Crystal record: CsZnCrF6 (Imma)

The starting structure is that of CsZnFeF6 (Imma), with Fe replaced by Cr.

VASP relaxed the atoms and the lattice in PBE+U, with PBE PAW potentials (F, Cr_pv, Zn, Cs_sv), a 520 eV cutoff, Gaussian smearing of 0.05 eV, U = 3.7 eV on Cr d and 4×4×4 k-points along the computed cell's own vectors. r2SCAN was run once at that geometry, with no U, from the same starting spins. Its potential for Cr has the 3p shell in the core. The spins are collinear and spin–orbit coupling is left out, so no moment has an orbital part. An atom's moment is the part within a sphere round it, so the atoms' moments needn't add up to the cell's. In a test, such moments on V to Ni lay typically 0.2 to 0.4 μB from measured ordered moments. In a test, a search of spin orders like the one below ended with antiparallel spins for three in four known antiferromagnets, and with parallel ones for seven in eight ferromagnets.

Computing times, on virtual CPUs of a shared Intel Xeon server
Method | k-points | Work | Runs | Total CPU time
PBE+U (VASP) | 4×4×4 | 1 cell of 18 atoms, relaxed | 3 | 93 min
r2SCAN (VASP) | 4×4×4 | 1 cell of 18 atoms, fixed geometry | 1 | 1.7 h
A total includes any relaxation, mostly from another method's geometry, and further runs for band edges, spin states, other properties or references, whose cells and meshes can differ.

The PBE+U formation energy is against the pure elements, each relaxed by the same method but with no U on Cr. It includes the fitted corrections of Wang et al. (2021) that the Materials Project uses: −0.462 eV for each F and −1.999 eV for each Cr. In a test on known compounds, such values lay typically 0.05 eV per atom from measured enthalpies, and over 0.18 in one case of ten. It doesn't show whether the crystal is stable against other compounds.

The crystal is orthorhombic, Imma (No. 74), with a = 7.415 Å, b = 7.474 Å, c = 10.645 Å. These and the sites are of the conventional cell, and the computed one has 18 atoms.

Element | Site | Position | Spin moment in PBE+U (μB) | Spin moment in r2SCAN (μB)
F | 4e | 0, 1/4, 0.0594 | 0.00 | 0.01
F | 4e | 0, 1/4, 0.6775 | 0.00 | 0.00
F | 16j | 0.1878, 0.5467, 0.1221 | 0.00 | 0.01
Cr | 4a | 0, 0, 0 | 2.91 | 2.87
Zn | 4d | 1/4, 1/4, 3/4 | 0.00 | 0.00
Cs | 4e | 0, 1/4, 0.3818 | 0.00 | 0.00

Net spin moment of the 18-atom cell: PBE+U gives 6.00 μB, r2SCAN gives 6.00 μB
Formation energy: PBE+U gives −2.975 eV/atom
Volume: PBE+U gives 16.39 Å³ per atom

In PBE+U the state given has parallel spins, and a gap at the computed k-points. Its spins started with sizes of 4 μB on Cr. The crystal was first relaxed from a start with parallel spins, and one other pattern of signs was then tried at that geometry. The first state is the one given. The other had antiparallel spins that cancel, and lay within 1 meV per atom of Cr of it, above or below. So small a difference leaves the true order open. The relaxation kept the symmetry of the atoms and their starting spins. Any distortions of under 0.02 Å were then averaged out.